Crystal record: YAl2S3 (P-3m1)

This crystal was derived from YSc2S3 (P-3m1) by replacing Sc by Al.

PBEsol: plane-wave DFT (our DFT code), gave the structure
HSE06: hybrid DFT (our DFT code), relaxed for itself
PET-OMat-S: machine-learned potential, relaxed for itself
r2SCAN: meta-GGA DFT (our DFT code), relaxed for itself

Computing times, on virtual CPUs of a shared AMD EPYC server
Method | k-points | One run
PBEsol (our DFT code) | 12×12×4 | 15 s on 1 CPU
r2SCAN (our DFT code) | 12×12×4 | 18 s on 1 CPU
TM (VASP) | 12×12×4 | not given
HSE06 (our DFT code) | 10×10×3 | 40 s on 2 CPUs
HSE06 (VASP) | 10×10×4 | not given
RPA@r2SCAN (VASP) | n/a | not given
PET-OMat-S | n/a | under 1 s on 1 CPU
One run is the wall time to compute the 6-atom cell from scratch, at fixed geometry with those k-points, plus any analysis of its bands, orbitals and charges, which differs between methods. HSE06 (VASP) takes its exact exchange from every second k-point along each axis. The RPA's time for a cell covers about twenty starts of its program, on the primitive cell and several k-meshes, which count as one run.

The formation energy's elemental references include the S8 molecule. HSE06 tends to make a metal's bands too wide and its moments too large, so a GGA is often nearer to measurement. The density of states is a broadened average over interpolated bands, and can be 20% or more from the value at the Fermi level itself.

The crystal is trigonal, P-3m1 (No. 164), with a = 3.521 Å, c = 9.761 Å. Its sites are S 1b (0, 0, 1/2), 2d (2/3, 1/3, 0.201); Al 2d (1/3, 2/3, 0.345); Y 1a (0, 0, 0).

At 0 K, PBEsol finds no imaginary vibration at the zone centre. The RPA's numerical error is about 5 meV per atom in a crystal with a clear gap and 15 in one without, or at times three times that, so it doesn't resolve smaller differences. In RPA@r2SCAN (VASP), at the PBEsol geometry and so with some strain energy, this crystal's formation energy from the elements is −1.178 eV/atom.

Property | Method and value
Formation energy (eV/atom) | PBEsol gives −1.055, HSE06 gives −1.021, PET-OMat-S gives −0.916, r2SCAN gives −1.076
Volume per atom (Å³) | PBEsol gives 17.46, HSE06 gives 17.68, PET-OMat-S gives 18.22, r2SCAN gives 17.87
Bulk modulus (GPa) | PBEsol gives 83, HSE06 gives 86, PET-OMat-S gives 66, r2SCAN gives 84
Density of states at E_F (states/eV per atom) | PBEsol gives 0.36, HSE06 gives 0.28, r2SCAN gives 0.32
Shear modulus (GPa) | PBEsol gives 58, HSE06 gives 58, PET-OMat-S gives 42, r2SCAN gives 58
Debye temperature from elasticity (K) | PBEsol gives 497, HSE06 gives 500, PET-OMat-S gives 426, r2SCAN gives 500
Highest phonon at Γ (cm⁻¹) | PBEsol gives 343, HSE06 gives 357, PET-OMat-S gives 325, r2SCAN gives 351

It has no band gap in PBEsol, and the states at the Fermi level are mainly Y d and Al s. It has none in HSE06 either.